Monoclinic TaMo2ReS4Te4 from first principles

This crystal was built from Mo3ReS4Te4 (Pm; itself made from MoS2 by substitution) by replacing 33.3% of the Mo by Ta in an ordered pattern.

PBE+D3(BJ): plane-wave DFT (VASP), gave the structure

Computing times, on virtual CPUs of a shared server
Method | k-points | One run
PBE+D3(BJ) (VASP) | 5×9×2 | 5.1 min on 1 CPU
r2SCAN+rVV10 (VASP) | 5×9×2 | 8 min on 2 CPUs
One run is the wall time to compute the 12-atom cell from scratch, at fixed geometry with those k-points, plus any analysis of its bands, orbitals and charges, which differs between methods.

The density of states is a broadened average over interpolated bands, and can be 20% or more from the value at the Fermi level itself. The formation energy's elemental references include the S8 molecule.

Method | Formation energy (eV/atom) | Volume per atom (Å³) | Density of states within 0.4 eV of E_F (states/eV per atom)
PBE+D3(BJ) | −0.583 | 20.44 | 0.32

It has no band gap in PBE+D3(BJ), and the states at the Fermi level are mainly Mo d and Re d.

Its PBE+D3(BJ) energy of mixing from Mo3ReS4Te4 and Ta3ReS4Te4 in the Pm structure is −20 meV/atom.

The crystal is monoclinic (Pm). Its primitive cell in extended XYZ format, in Å:
12
Lattice="-5.7751 0 0.0855 0 3.3381 0 0.2295 0 -12.7244" pbc="T T T"
S -4.671 0 -4.797
S -4.629 0 -1.711
S -1.757 1.669 -4.729
S -0.94 0 -11.053
Ta -3.718 1.669 -3.265
Mo -1.756 1.669 -9.54
Mo -0.742 0 -3.301
Te -3.765 1.669 -7.691
Te -3.833 1.669 -11.342
Te -0.893 0 -7.545
Te -1.684 1.669 -1.369
Re -4.886 0 -9.49